Relaxed structures: ThNBr

Biaxial strain was applied to ThNBr in the (001) plane. Positive strain is tensile. The atoms and the rest of the lattice relaxed, so that the only stress is the imposed one.

ThNBr (P4/nmm), relaxed in LDA (our DFT code) (doubtful: it relaxed to a cell whose proportions differ from the given one's by over 8%):
{"group": "P4/nmm", "origin": 2, "cell": {"a": 4.049, "c": 7.29}, "sites": [["Br", "2c", 0.25, 0.25, 0.3718], ["N", "2a", 0.25, 0.75, 0], ["Th", "2c", 0.25, 0.25, 0.8435]]}

ThNBr (P4/nmm), relaxed in r2SCAN+D3(BJ) (our DFT code):
{"group": "P4/nmm", "origin": 2, "cell": {"a": 4.091, "c": 7.622}, "sites": [["Br", "2c", 0.25, 0.25, 0.3657], ["N", "2a", 0.25, 0.75, 0], ["Th", "2c", 0.25, 0.25, 0.8493]]}

ThNBr (P4/nmm), relaxed in HSE06 (our DFT code) (doubtful: it relaxed to a cell whose proportions differ from the given one's by over 8%):
{"group": "P4/nmm", "origin": 2, "cell": {"a": 4.035, "c": 8.888}, "sites": [["Br", "2c", 0.25, 0.25, 0.3268], ["N", "2a", 0.25, 0.75, 0], ["Th", "2c", 0.25, 0.25, 0.8699]]}

ThNBr (P4/nmm), -0.5% biaxial strain in the (001) plane, relaxed in r2SCAN (our DFT code):
{"group": "P4/nmm", "origin": 2, "cell": {"a": 4.051, "c": 8.281}, "sites": [["Br", "2c", 0.25, 0.25, 0.3482], ["N", "2a", 0.25, 0.75, 0], ["Th", "2c", 0.25, 0.25, 0.8592]]}

ThNBr (P4/nmm), -0.5% biaxial strain in the (001) plane, relaxed in PBEsol (VASP) (doubtful: it relaxed to a cell whose proportions differ from the given one's by over 8%):
{"group": "P4/nmm", "origin": 2, "cell": {"a": 4.052, "c": 7.522}, "sites": [["Br", "2c", 0.25, 0.25, 0.3673], ["N", "2a", 0.25, 0.75, 0], ["Th", "2c", 0.25, 0.25, 0.8468]]}

ThNBr (P4/nmm), -0.5% biaxial strain in the (001) plane, relaxed in LDA (our DFT code) (doubtful: it relaxed to a cell whose proportions differ from the given one's by over 8%):
{"group": "P4/nmm", "origin": 2, "cell": {"a": 4.029, "c": 7.351}, "sites": [["Br", "2c", 0.25, 0.25, 0.371], ["N", "2a", 0.25, 0.75, 0], ["Th", "2c", 0.25, 0.25, 0.8437]]}

ThNBr (P4/nmm), -0.5% biaxial strain in the (001) plane, relaxed in r2SCAN+D3(BJ) (our DFT code):
{"group": "P4/nmm", "origin": 2, "cell": {"a": 4.07, "c": 7.719}, "sites": [["Br", "2c", 0.25, 0.25, 0.3637], ["N", "2a", 0.25, 0.75, 0], ["Th", "2c", 0.25, 0.25, 0.8502]]}

ThNBr (P4/nmm), -0.5% biaxial strain in the (001) plane, relaxed in HSE06 (our DFT code) (doubtful: it relaxed to a cell whose proportions differ from the given one's by over 8%):
{"group": "P4/nmm", "origin": 2, "cell": {"a": 4.015, "c": 8.997}, "sites": [["Br", "2c", 0.25, 0.25, 0.3246], ["N", "2a", 0.25, 0.75, 0], ["Th", "2c", 0.25, 0.25, 0.8706]]}

ThNBr (P4/nmm), -1% biaxial strain in the (001) plane, relaxed in r2SCAN (our DFT code):
{"group": "P4/nmm", "origin": 2, "cell": {"a": 4.031, "c": 8.405}, "sites": [["Br", "2c", 0.25, 0.25, 0.3455], ["N", "2a", 0.25, 0.75, 0], ["Th", "2c", 0.25, 0.25, 0.8604]]}

ThNBr (P4/nmm), -1% biaxial strain in the (001) plane, relaxed in PBEsol (VASP) (doubtful: it relaxed to a cell whose proportions differ from the given one's by over 8%):
{"group": "P4/nmm", "origin": 2, "cell": {"a": 4.031, "c": 7.633}, "sites": [["Br", "2c", 0.25, 0.25, 0.3651], ["N", "2a", 0.25, 0.75, 0], ["Th", "2c", 0.25, 0.25, 0.848]]}

ThNBr (P4/nmm), -1% biaxial strain in the (001) plane, relaxed in LDA (our DFT code) (doubtful: it relaxed to a cell whose proportions differ from the given one's by over 8%):
{"group": "P4/nmm", "origin": 2, "cell": {"a": 4.008, "c": 7.418}, "sites": [["Br", "2c", 0.25, 0.25, 0.3699], ["N", "2a", 0.25, 0.75, 0], ["Th", "2c", 0.25, 0.25, 0.844]]}

ThNBr (P4/nmm), -1% biaxial strain in the (001) plane, relaxed in r2SCAN+D3(BJ) (our DFT code):
{"group": "P4/nmm", "origin": 2, "cell": {"a": 4.05, "c": 7.824}, "sites": [["Br", "2c", 0.25, 0.25, 0.3616], ["N", "2a", 0.25, 0.75, 0], ["Th", "2c", 0.25, 0.25, 0.8512]]}

ThNBr (P4/nmm), -1% biaxial strain in the (001) plane, relaxed in HSE06 (our DFT code) (doubtful: it relaxed to a cell whose proportions differ from the given one's by over 8%):
{"group": "P4/nmm", "origin": 2, "cell": {"a": 3.995, "c": 9.105}, "sites": [["Br", "2c", 0.25, 0.25, 0.3225], ["N", "2a", 0.25, 0.75, 0], ["Th", "2c", 0.25, 0.25, 0.8713]]}

ThNBr (P4/nmm), -1.5% biaxial strain in the (001) plane, relaxed in r2SCAN (our DFT code):
{"group": "P4/nmm", "origin": 2, "cell": {"a": 4.01, "c": 8.516}, "sites": [["Br", "2c", 0.25, 0.25, 0.3432], ["N", "2a", 0.25, 0.75, 0], ["Th", "2c", 0.25, 0.25, 0.8613]]}

ThNBr (P4/nmm), -1.5% biaxial strain in the (001) plane, relaxed in PBEsol (VASP) (doubtful: it relaxed to a cell whose proportions differ from the given one's by over 8%):
{"group": "P4/nmm", "origin": 2, "cell": {"a": 4.011, "c": 7.752}, "sites": [["Br", "2c", 0.25, 0.25, 0.3624], ["N", "2a", 0.25, 0.75, 0], ["Th", "2c", 0.25, 0.25, 0.8493]]}

ThNBr (P4/nmm), -1.5% biaxial strain in the (001) plane, relaxed in LDA (our DFT code) (doubtful: it relaxed to a cell whose proportions differ from the given one's by over 8%):
{"group": "P4/nmm", "origin": 2, "cell": {"a": 3.988, "c": 7.493}, "sites": [["Br", "2c", 0.25, 0.25, 0.3687], ["N", "2a", 0.25, 0.75, 0], ["Th", "2c", 0.25, 0.25, 0.8446]]}

ThNBr (P4/nmm), -1.5% biaxial strain in the (001) plane, relaxed in r2SCAN+D3(BJ) (our DFT code):
{"group": "P4/nmm", "origin": 2, "cell": {"a": 4.029, "c": 7.939}, "sites": [["Br", "2c", 0.25, 0.25, 0.3591], ["N", "2a", 0.25, 0.75, 0], ["Th", "2c", 0.25, 0.25, 0.8524]]}

ThNBr (P4/nmm), -1.5% biaxial strain in the (001) plane, relaxed in HSE06 (our DFT code) (doubtful: it relaxed to a cell whose proportions differ from the given one's by over 8%):
{"group": "P4/nmm", "origin": 2, "cell": {"a": 3.974, "c": 9.209}, "sites": [["Br", "2c", 0.25, 0.25, 0.3205], ["N", "2a", 0.25, 0.75, 0], ["Th", "2c", 0.25, 0.25, 0.872]]}

ThNBr (P4/nmm), -1.5% biaxial strain in the (001) plane, other dimensions held, relaxed in r2SCAN (our DFT code):
{"group": "P4/nmm", "origin": 2, "cell": {"a": 4.01, "c": 8.143}, "sites": [["Br", "2c", 0.25, 0.25, 0.3542], ["N", "2a", 0.25, 0.75, 0], ["Th", "2c", 0.25, 0.25, 0.8552]]}

ThNBr (P4/nmm), -1.5% biaxial strain in the (001) plane, other dimensions held, relaxed in PBEsol (VASP) (doubtful: it relaxed to a cell whose proportions differ from the given one's by over 8%):
{"group": "P4/nmm", "origin": 2, "cell": {"a": 4.011, "c": 7.453}, "sites": [["Br", "2c", 0.25, 0.25, 0.3702], ["N", "2a", 0.25, 0.75, 0], ["Th", "2c", 0.25, 0.25, 0.8438]]}

ThNBr (P4/nmm), -1.5% biaxial strain in the (001) plane, other dimensions held, relaxed in LDA (our DFT code) (doubtful: it relaxed to a cell whose proportions differ from the given one's by over 8%):
{"group": "P4/nmm", "origin": 2, "cell": {"a": 3.988, "c": 7.29}, "sites": [["Br", "2c", 0.25, 0.25, 0.3729], ["N", "2a", 0.25, 0.75, 0], ["Th", "2c", 0.25, 0.25, 0.8409]]}

ThNBr (P4/nmm), -1.5% biaxial strain in the (001) plane, other dimensions held, relaxed in r2SCAN+D3(BJ) (our DFT code):
{"group": "P4/nmm", "origin": 2, "cell": {"a": 4.029, "c": 7.624}, "sites": [["Br", "2c", 0.25, 0.25, 0.3672], ["N", "2a", 0.25, 0.75, 0], ["Th", "2c", 0.25, 0.25, 0.8468]]}

ThNBr (P4/nmm), -1.5% biaxial strain in the (001) plane, other dimensions held, relaxed in HSE06 (our DFT code) (doubtful: it relaxed to a cell whose proportions differ from the given one's by over 8%):
{"group": "P4/nmm", "origin": 2, "cell": {"a": 3.974, "c": 8.887}, "sites": [["Br", "2c", 0.25, 0.25, 0.3309], ["N", "2a", 0.25, 0.75, 0], ["Th", "2c", 0.25, 0.25, 0.8674]]}
